Relaxed structures: Ba2ZnIn

In Ba2ZnIn, every Zn atom was replaced by Na, Cu, Cd or Hg. Each began in the structure of Ba2ZnIn, and the atoms and the lattice relaxed within its symmetry.

Ba2ZnIn (Fm-3m), relaxed in LDA (GPAW):
{"group": "Fm-3m", "cell": {"a": 8.089}, "sites": [["Ba", "8c", 0.25, 0.25, 0.25], ["In", "4b", 0, 0, 0.5], ["Zn", "4a", 0, 0, 0]]}

Ba2ZnIn (Fm-3m), relaxed in r2SCAN+D4 (our DFT code):
{"group": "Fm-3m", "cell": {"a": 8.344}, "sites": [["Ba", "8c", 0.25, 0.25, 0.25], ["In", "4b", 0, 0, 0.5], ["Zn", "4a", 0, 0, 0]]}

Ba2ZnIn (Fm-3m), relaxed in SCAN+rVV10 (VASP):
{"group": "Fm-3m", "cell": {"a": 8.288}, "sites": [["Ba", "8c", 0.25, 0.25, 0.25], ["In", "4b", 0, 0, 0.5], ["Zn", "4a", 0, 0, 0]]}

Ba2ZnIn (Fm-3m), relaxed in HSE06 (our DFT code):
{"group": "Fm-3m", "cell": {"a": 8.416}, "sites": [["Ba", "8c", 0.25, 0.25, 0.25], ["In", "4b", 0, 0, 0.5], ["Zn", "4a", 0, 0, 0]]}

Ba2NaIn (Fm-3m), relaxed in r2SCAN (our DFT code):
{"group": "Fm-3m", "cell": {"a": 8.755}, "sites": [["Ba", "8c", 0.25, 0.25, 0.25], ["In", "4b", 0, 0, 0.5], ["Na", "4a", 0, 0, 0]]}

Ba2NaIn (Fm-3m), relaxed in PBEsol (our DFT code):
{"group": "Fm-3m", "cell": {"a": 8.573}, "sites": [["Ba", "8c", 0.25, 0.25, 0.25], ["In", "4b", 0, 0, 0.5], ["Na", "4a", 0, 0, 0]]}

Ba2NaIn (Fm-3m), relaxed in LDA (GPAW):
{"group": "Fm-3m", "cell": {"a": 8.422}, "sites": [["Ba", "8c", 0.25, 0.25, 0.25], ["In", "4b", 0, 0, 0.5], ["Na", "4a", 0, 0, 0]]}

Ba2NaIn (Fm-3m), relaxed in r2SCAN+D4 (our DFT code):
{"group": "Fm-3m", "cell": {"a": 8.727}, "sites": [["Ba", "8c", 0.25, 0.25, 0.25], ["In", "4b", 0, 0, 0.5], ["Na", "4a", 0, 0, 0]]}

Ba2NaIn (Fm-3m), relaxed in SCAN+rVV10 (VASP):
{"group": "Fm-3m", "cell": {"a": 8.675}, "sites": [["Ba", "8c", 0.25, 0.25, 0.25], ["In", "4b", 0, 0, 0.5], ["Na", "4a", 0, 0, 0]]}

Ba2NaIn (Fm-3m), relaxed in HSE06 (our DFT code):
{"group": "Fm-3m", "cell": {"a": 8.792}, "sites": [["Ba", "8c", 0.25, 0.25, 0.25], ["In", "4b", 0, 0, 0.5], ["Na", "4a", 0, 0, 0]]}

Ba2CuIn (Fm-3m), relaxed in PBEsol (our DFT code):
{"group": "Fm-3m", "cell": {"a": 8.074}, "sites": [["Ba", "8c", 0.25, 0.25, 0.25], ["Cu", "4a", 0, 0, 0], ["In", "4b", 0, 0, 0.5]]}

Ba2CuIn (Fm-3m), relaxed in LDA (GPAW):
{"group": "Fm-3m", "cell": {"a": 7.971}, "sites": [["Ba", "8c", 0.25, 0.25, 0.25], ["Cu", "4a", 0, 0, 0], ["In", "4b", 0, 0, 0.5]]}

Ba2CuIn (Fm-3m), relaxed in r2SCAN+D4 (our DFT code):
{"group": "Fm-3m", "cell": {"a": 8.223}, "sites": [["Ba", "8c", 0.25, 0.25, 0.25], ["Cu", "4a", 0, 0, 0], ["In", "4b", 0, 0, 0.5]]}

Ba2CuIn (Fm-3m), relaxed in SCAN+rVV10 (VASP):
{"group": "Fm-3m", "cell": {"a": 8.18}, "sites": [["Ba", "8c", 0.25, 0.25, 0.25], ["Cu", "4a", 0, 0, 0], ["In", "4b", 0, 0, 0.5]]}

Ba2CuIn (Fm-3m), relaxed in HSE06 (our DFT code):
{"group": "Fm-3m", "cell": {"a": 8.335}, "sites": [["Ba", "8c", 0.25, 0.25, 0.25], ["Cu", "4a", 0, 0, 0], ["In", "4b", 0, 0, 0.5]]}

Ba2CdIn (Fm-3m), relaxed in r2SCAN (our DFT code):
{"group": "Fm-3m", "cell": {"a": 8.499}, "sites": [["Ba", "8c", 0.25, 0.25, 0.25], ["Cd", "4a", 0, 0, 0], ["In", "4b", 0, 0, 0.5]]}

Ba2CdIn (Fm-3m), relaxed in PBEsol (our DFT code):
{"group": "Fm-3m", "cell": {"a": 8.322}, "sites": [["Ba", "8c", 0.25, 0.25, 0.25], ["Cd", "4a", 0, 0, 0], ["In", "4b", 0, 0, 0.5]]}

Ba2CdIn (Fm-3m), relaxed in LDA (GPAW):
{"group": "Fm-3m", "cell": {"a": 8.204}, "sites": [["Ba", "8c", 0.25, 0.25, 0.25], ["Cd", "4a", 0, 0, 0], ["In", "4b", 0, 0, 0.5]]}

Ba2CdIn (Fm-3m), relaxed in r2SCAN+D4 (our DFT code):
{"group": "Fm-3m", "cell": {"a": 8.464}, "sites": [["Ba", "8c", 0.25, 0.25, 0.25], ["Cd", "4a", 0, 0, 0], ["In", "4b", 0, 0, 0.5]]}

Ba2CdIn (Fm-3m), relaxed in SCAN+rVV10 (VASP):
{"group": "Fm-3m", "cell": {"a": 8.407}, "sites": [["Ba", "8c", 0.25, 0.25, 0.25], ["Cd", "4a", 0, 0, 0], ["In", "4b", 0, 0, 0.5]]}

Ba2CdIn (Fm-3m), relaxed in HSE06 (our DFT code):
{"group": "Fm-3m", "cell": {"a": 8.539}, "sites": [["Ba", "8c", 0.25, 0.25, 0.25], ["Cd", "4a", 0, 0, 0], ["In", "4b", 0, 0, 0.5]]}

Ba2HgIn (Fm-3m), relaxed in r2SCAN (our DFT code):
{"group": "Fm-3m", "cell": {"a": 8.447}, "sites": [["Ba", "8c", 0.25, 0.25, 0.25], ["Hg", "4a", 0, 0, 0], ["In", "4b", 0, 0, 0.5]]}

Ba2HgIn (Fm-3m), relaxed in PBEsol (our DFT code):
{"group": "Fm-3m", "cell": {"a": 8.277}, "sites": [["Ba", "8c", 0.25, 0.25, 0.25], ["Hg", "4a", 0, 0, 0], ["In", "4b", 0, 0, 0.5]]}

Ba2HgIn (Fm-3m), relaxed in LDA (GPAW):
{"group": "Fm-3m", "cell": {"a": 8.175}, "sites": [["Ba", "8c", 0.25, 0.25, 0.25], ["Hg", "4a", 0, 0, 0], ["In", "4b", 0, 0, 0.5]]}

Ba2HgIn (Fm-3m), relaxed in r2SCAN+D4 (our DFT code):
{"group": "Fm-3m", "cell": {"a": 8.41}, "sites": [["Ba", "8c", 0.25, 0.25, 0.25], ["Hg", "4a", 0, 0, 0], ["In", "4b", 0, 0, 0.5]]}

Ba2HgIn (Fm-3m), relaxed in SCAN+rVV10 (VASP):
{"group": "Fm-3m", "cell": {"a": 8.335}, "sites": [["Ba", "8c", 0.25, 0.25, 0.25], ["Hg", "4a", 0, 0, 0], ["In", "4b", 0, 0, 0.5]]}

Ba2HgIn (Fm-3m), relaxed in HSE06 (our DFT code):
{"group": "Fm-3m", "cell": {"a": 8.492}, "sites": [["Ba", "8c", 0.25, 0.25, 0.25], ["Hg", "4a", 0, 0, 0], ["In", "4b", 0, 0, 0.5]]}

Ba2CdIn (Fm-3m), held on the lattice of Ba2ZnIn, relaxed in r2SCAN (our DFT code):
{"group": "Fm-3m", "cell": {"a": 8.376}, "sites": [["Ba", "8c", 0.25, 0.25, 0.25], ["Cd", "4a", 0, 0, 0], ["In", "4b", 0, 0, 0.5]]}

Ba2CdIn (Fm-3m), held on the lattice of Ba2ZnIn, relaxed in PBEsol (our DFT code):
{"group": "Fm-3m", "cell": {"a": 8.198}, "sites": [["Ba", "8c", 0.25, 0.25, 0.25], ["Cd", "4a", 0, 0, 0], ["In", "4b", 0, 0, 0.5]]}

Ba2CdIn (Fm-3m), held on the lattice of Ba2ZnIn, relaxed in LDA (GPAW):
{"group": "Fm-3m", "cell": {"a": 8.089}, "sites": [["Ba", "8c", 0.25, 0.25, 0.25], ["Cd", "4a", 0, 0, 0], ["In", "4b", 0, 0, 0.5]]}

Ba2CdIn (Fm-3m), held on the lattice of Ba2ZnIn, relaxed in r2SCAN+D4 (our DFT code):
{"group": "Fm-3m", "cell": {"a": 8.344}, "sites": [["Ba", "8c", 0.25, 0.25, 0.25], ["Cd", "4a", 0, 0, 0], ["In", "4b", 0, 0, 0.5]]}

Ba2CdIn (Fm-3m), held on the lattice of Ba2ZnIn, relaxed in SCAN+rVV10 (VASP):
{"group": "Fm-3m", "cell": {"a": 8.288}, "sites": [["Ba", "8c", 0.25, 0.25, 0.25], ["Cd", "4a", 0, 0, 0], ["In", "4b", 0, 0, 0.5]]}

Ba2CdIn (Fm-3m), held on the lattice of Ba2ZnIn, relaxed in HSE06 (our DFT code):
{"group": "Fm-3m", "cell": {"a": 8.416}, "sites": [["Ba", "8c", 0.25, 0.25, 0.25], ["Cd", "4a", 0, 0, 0], ["In", "4b", 0, 0, 0.5]]}
